Relaxed structures: BeSiN2

Films of BeSiN2 with (010) faces were cut to different thicknesses. Each has the bulk's composition, and bare surfaces. The in-plane lattice was held at the bulk's, and all atoms relaxed.

The (010) surface of BeSiN2 (Pna21), 5.7 Å film, relaxed in HSE06 (VASP):
16
Lattice="4.6598 0 0 0 4.9614 0 0 0 17.3303" pbc="T T F"
N 2.949 4.708 6.341
N 0.654 3.122 6.574
Be 2.244 3.33 6.736
Si 4.528 4.568 6.672
Be 2.261 0.814 7.298
N 0.685 0.669 7.623
Si 0.027 2.194 7.862
N 2.943 2.233 7.879
N 0.614 2.729 9.451
Si 2.357 2.768 9.469
N 3.015 4.292 9.707
Be 4.591 4.148 10.033
Be 4.574 1.632 10.594
Si 2.198 0.393 10.658
N 2.984 1.84 10.756
N 0.619 0.253 10.989

The (010) surface of BeSiN2 (Pna21), 5.7 Å film, relaxed in PBEsol (VASP):
16
Lattice="4.6757 0 0 0 4.9759 0 0 0 17.3303" pbc="T T F"
N 2.951 4.696 6.35
N 0.659 3.089 6.554
Be 2.255 3.298 6.724
Si 4.544 4.55 6.681
Be 2.276 0.765 7.357
N 0.684 0.628 7.674
Si 0.027 2.176 7.866
N 2.95 2.216 7.882
N 0.612 2.76 9.448
Si 2.365 2.8 9.464
N 3.022 4.348 9.657
Be 4.614 4.211 9.973
Si 2.206 0.426 10.649
Be 4.593 1.678 10.606
N 2.997 1.887 10.776
N 0.613 0.28 10.98

The (010) surface of BeSiN2 (Pna21), 5.7 Å film, relaxed in r2SCAN (VASP):
16
Lattice="4.6761 0 0 0 4.9735 0 0 0 17.3303" pbc="T T F"
N 2.961 4.718 6.347
N 0.658 3.133 6.573
Be 2.25 3.341 6.734
Si 4.545 4.582 6.668
Be 2.267 0.82 7.291
N 0.688 0.676 7.616
Si 0.024 2.201 7.859
N 2.955 2.238 7.879
N 0.617 2.736 9.452
Si 2.362 2.772 9.471
N 3.026 4.297 9.714
Be 4.606 4.154 10.04
Be 4.588 1.632 10.597
Si 2.207 0.391 10.662
N 2.996 1.84 10.758
N 0.623 0.256 10.984

The (010) surface of BeSiN2 (Pna21), 8.6 Å film, relaxed in HSE06 (VASP):
24
Lattice="4.6598 0 0 0 4.9614 0 0 0 20.2023" pbc="T T F"
N 2.925 4.546 6.502
N 0.642 2.923 6.57
Be 2.25 3.097 6.723
Si 4.52 4.385 6.735
Be 2.347 0.433 7.843
N 0.597 0.43 7.896
Si 0.02 2.048 7.915
N 2.932 2.091 7.949
N 0.599 2.846 9.372
Si 2.352 2.888 9.396
Be 0.009 4.52 9.417
N 2.912 4.527 9.402
N 0.599 0.366 10.83
Si 2.352 0.408 10.806
Be 0.009 2.04 10.785
N 2.912 2.046 10.8
N 0.597 2.91 12.306
Si 0.02 4.529 12.287
N 2.932 4.572 12.253
Be 2.347 2.914 12.36
Be 2.25 0.616 13.479
Si 4.52 1.905 13.468
N 0.642 0.442 13.632
N 2.925 2.066 13.701

The (010) surface of BeSiN2 (Pna21), 8.6 Å film, relaxed in PBEsol (VASP):
24
Lattice="4.6757 0 0 0 4.9759 0 0 0 20.2023" pbc="T T F"
N 2.928 4.559 6.497
N 0.649 2.922 6.552
Be 2.26 3.099 6.714
Si 4.539 4.398 6.723
Be 2.356 0.432 7.848
N 0.605 0.428 7.903
Si 0.019 2.055 7.911
N 2.938 2.093 7.942
N 0.596 2.862 9.376
Si 2.358 2.902 9.394
Be 0.008 4.538 9.41
N 2.925 4.549 9.394
N 0.596 0.374 10.827
Si 2.358 0.414 10.808
Be 0.008 2.05 10.792
N 2.925 2.061 10.809
N 0.605 2.916 12.299
Si 0.019 4.543 12.291
N 2.938 4.581 12.261
Be 2.356 2.92 12.355
Be 2.26 0.611 13.488
Si 4.539 1.91 13.479
N 0.649 0.434 13.651
N 2.928 2.071 13.705

The (010) surface of BeSiN2 (Pna21), 8.6 Å film, relaxed in r2SCAN (VASP):
24
Lattice="4.6761 0 0 0 4.9735 0 0 0 20.2023" pbc="T T F"
N 2.938 4.554 6.494
N 0.646 2.933 6.562
Be 2.257 3.106 6.712
Si 4.539 4.401 6.717
Be 2.354 0.44 7.826
N 0.599 0.435 7.884
Si 0.017 2.055 7.906
N 2.944 2.097 7.942
N 0.602 2.849 9.368
Si 2.358 2.891 9.394
Be 0.007 4.527 9.42
N 2.921 4.532 9.405
N 0.602 0.362 10.834
Si 2.358 0.405 10.808
Be 0.007 2.04 10.782
N 2.921 2.045 10.798
N 0.599 2.921 12.318
Si 0.017 4.542 12.296
N 2.944 4.584 12.26
Be 2.354 2.927 12.377
Be 2.257 0.619 13.491
Si 4.539 1.914 13.486
N 0.646 0.446 13.64
N 2.938 2.068 13.708

The (010) surface of BeSiN2 (Pna21), 11.5 Å film, relaxed in HSE06 (VASP):
32
Lattice="4.6598 0 0 0 4.9614 0 0 0 23.0743" pbc="T T F"
N 2.921 4.561 6.506
N 0.638 2.938 6.572
Be 2.246 3.112 6.726
Si 4.517 4.401 6.738
Be 2.344 0.449 7.847
N 0.593 0.446 7.9
Si 0.017 2.065 7.92
N 2.929 2.106 7.954
N 0.594 2.865 9.373
Si 2.345 2.906 9.395
Be 0.007 4.538 9.418
N 2.908 4.544 9.407
N 0.598 0.389 10.833
Si 2.346 0.422 10.814
Be 0.012 2.068 10.817
N 2.904 2.06 10.804
N 2.928 4.572 12.241
N 0.575 2.901 12.27
Be 2.342 2.894 12.258
Si 0.016 4.539 12.26
N 0.578 0.417 13.667
Be 2.337 0.423 13.656
Si 0.015 2.055 13.68
N 2.924 2.097 13.701
N 0.599 2.855 15.121
Si 2.347 2.897 15.154
Be 0.014 4.513 15.227
N 2.923 4.515 15.175
Si 2.187 0.56 16.336
Be 4.576 1.849 16.349
N 2.968 2.023 16.502
N 0.592 0.4 16.568

The (010) surface of BeSiN2 (Pna21), 11.5 Å film, relaxed in PBEsol (VASP):
32
Lattice="4.6757 0 0 0 4.9759 0 0 0 23.0743" pbc="T T F"
N 0.645 2.934 6.548
N 2.925 4.571 6.497
Be 2.257 3.111 6.712
Si 4.536 4.411 6.722
Be 2.353 0.444 7.848
N 0.602 0.441 7.902
Si 0.017 2.068 7.911
N 2.935 2.105 7.942
N 0.592 2.876 9.372
Si 2.352 2.916 9.389
Be 0.006 4.552 9.408
N 2.921 4.563 9.395
N 0.595 0.395 10.827
Si 2.353 0.425 10.813
Be 0.01 2.074 10.815
N 2.918 2.071 10.808
N 2.933 4.581 12.247
N 0.58 2.905 12.266
Be 2.348 2.902 12.259
Si 0.015 4.551 12.261
N 0.583 0.413 13.679
Be 2.344 0.424 13.667
Si 0.014 2.06 13.686
N 2.93 2.1 13.702
N 0.598 2.871 15.133
Si 2.355 2.908 15.163
Be 0.015 4.532 15.227
N 2.94 4.535 15.173
Si 2.199 0.565 16.352
Be 4.594 1.865 16.362
N 2.983 2.042 16.526
N 0.587 0.405 16.578

The (010) surface of BeSiN2 (Pna21), 11.5 Å film, relaxed in r2SCAN (VASP):
32
Lattice="4.6761 0 0 0 4.9735 0 0 0 23.0743" pbc="T T F"
N 2.935 4.571 6.495
N 0.643 2.95 6.559
Be 2.253 3.123 6.709
Si 4.537 4.418 6.715
Be 2.35 0.457 7.825
N 0.595 0.453 7.882
Si 0.015 2.074 7.906
N 2.941 2.114 7.943
N 0.598 2.87 9.364
Si 2.352 2.912 9.388
Be 0.004 4.547 9.415
N 2.918 4.552 9.405
N 0.602 0.388 10.832
Si 2.353 0.421 10.812
Be 0.011 2.073 10.813
N 2.912 2.063 10.8
N 2.94 4.586 12.242
N 0.574 2.911 12.275
Be 2.349 2.901 12.262
Si 0.015 4.552 12.263
N 0.58 0.422 13.67
Be 2.342 0.426 13.659
Si 0.014 2.062 13.686
N 2.936 2.104 13.71
N 0.603 2.859 15.131
Si 2.353 2.9 15.168
Be 0.012 4.516 15.249
N 2.933 4.521 15.192
Si 2.199 0.555 16.36
Be 4.591 1.851 16.365
N 2.981 2.023 16.516
N 0.597 0.402 16.58

The (010) surface of BeSiN2 (Pna21), 14.4 Å film, relaxed in HSE06 (VASP):
40
Lattice="4.6598 0 0 0 4.9614 0 0 0 25.9463" pbc="T T F"
N 2.919 4.552 6.509
N 0.636 2.929 6.576
Be 2.244 3.103 6.729
Si 4.515 4.392 6.741
N 0.591 0.437 7.903
Be 2.342 0.439 7.851
Si 0.015 2.055 7.924
N 2.927 2.097 7.957
N 0.592 2.855 9.377
Si 2.343 2.897 9.398
Be 0.004 4.529 9.421
N 2.906 4.535 9.409
N 0.596 0.381 10.838
Si 2.345 0.412 10.819
Be 0.009 2.058 10.82
N 2.902 2.05 10.808
N 2.925 4.56 12.242
N 0.572 2.89 12.275
Be 2.34 2.883 12.259
Si 0.011 4.528 12.258
N 0.572 0.409 13.672
Be 2.34 0.403 13.687
Si 0.011 2.047 13.688
N 2.925 2.079 13.704
N 0.596 2.861 15.109
Si 2.345 2.892 15.127
Be 0.009 4.539 15.126
N 2.902 4.531 15.139
Si 2.343 0.416 16.549
Be 0.004 2.048 16.526
N 2.906 2.054 16.537
N 0.592 0.375 16.569
N 0.591 2.917 18.043
Si 0.015 4.536 18.023
N 2.927 4.577 17.989
Be 2.342 2.92 18.096
Be 2.244 0.622 19.217
Si 4.515 1.911 19.205
N 0.636 0.448 19.371
N 2.919 2.071 19.437

The (010) surface of BeSiN2 (Pna21), 14.4 Å film, relaxed in PBEsol (VASP):
40
Lattice="4.6757 0 0 0 4.9759 0 0 0 25.9463" pbc="T T F"
N 0.643 2.927 6.549
N 2.924 4.563 6.497
Be 2.255 3.103 6.713
Si 4.535 4.403 6.723
Be 2.352 0.436 7.849
N 0.6 0.434 7.903
Si 0.015 2.061 7.912
N 2.934 2.097 7.942
N 0.59 2.869 9.373
Si 2.35 2.909 9.389
Be 0.004 4.545 9.407
N 2.919 4.555 9.394
N 0.594 0.388 10.828
Si 2.352 0.417 10.814
Be 0.008 2.066 10.816
N 2.916 2.063 10.808
N 2.93 4.572 12.245
N 0.578 2.896 12.268
Be 2.346 2.894 12.257
Si 0.01 4.542 12.256
N 0.578 0.408 13.678
Be 2.346 0.406 13.689
Si 0.01 2.054 13.69
N 2.93 2.084 13.702
N 0.594 2.876 15.119
Si 2.352 2.905 15.133
Be 0.008 4.554 15.131
N 2.916 4.551 15.138
Be 0.004 2.057 16.539
N 0.59 0.381 16.573
Si 2.35 0.421 16.558
N 2.919 2.067 16.552
N 0.6 2.921 18.044
Si 0.015 4.549 18.035
N 2.934 4.585 18.004
Be 2.352 2.924 18.098
Be 2.255 0.615 19.233
Si 4.535 1.915 19.224
N 0.643 0.439 19.397
N 2.924 2.076 19.449

The (010) surface of BeSiN2 (Pna21), 14.4 Å film, relaxed in r2SCAN (VASP):
40
Lattice="4.6761 0 0 0 4.9735 0 0 0 25.9463" pbc="T T F"
N 2.932 4.561 6.492
N 0.641 2.94 6.557
Be 2.251 3.112 6.707
Si 4.534 4.408 6.713
Be 2.348 0.446 7.824
N 0.593 0.442 7.88
Si 0.013 2.063 7.905
N 2.939 2.104 7.941
N 0.596 2.859 9.363
Si 2.35 2.901 9.386
Be 0.002 4.537 9.413
N 2.915 4.542 9.402
N 0.6 0.378 10.833
Si 2.352 0.409 10.812
Be 0.009 2.062 10.812
N 2.91 2.051 10.798
N 2.937 4.572 12.238
N 0.572 2.898 12.274
Be 2.348 2.889 12.257
Si 0.01 4.539 12.257
N 0.572 0.411 13.672
Be 2.348 0.402 13.689
Si 0.01 2.052 13.69
N 2.937 2.085 13.708
N 0.6 2.864 15.114
Si 2.352 2.896 15.135
Be 0.009 4.549 15.135
N 2.91 4.538 15.148
Be 0.002 2.05 16.533
N 2.915 2.055 16.544
N 0.596 0.372 16.583
Si 2.35 0.415 16.56
Si 0.013 4.55 18.042
N 2.939 4.591 18.005
N 0.593 2.929 18.066
Be 2.348 2.933 18.122
Be 2.251 0.626 19.239
Si 4.534 1.921 19.234
N 0.641 0.453 19.389
N 2.932 2.074 19.455
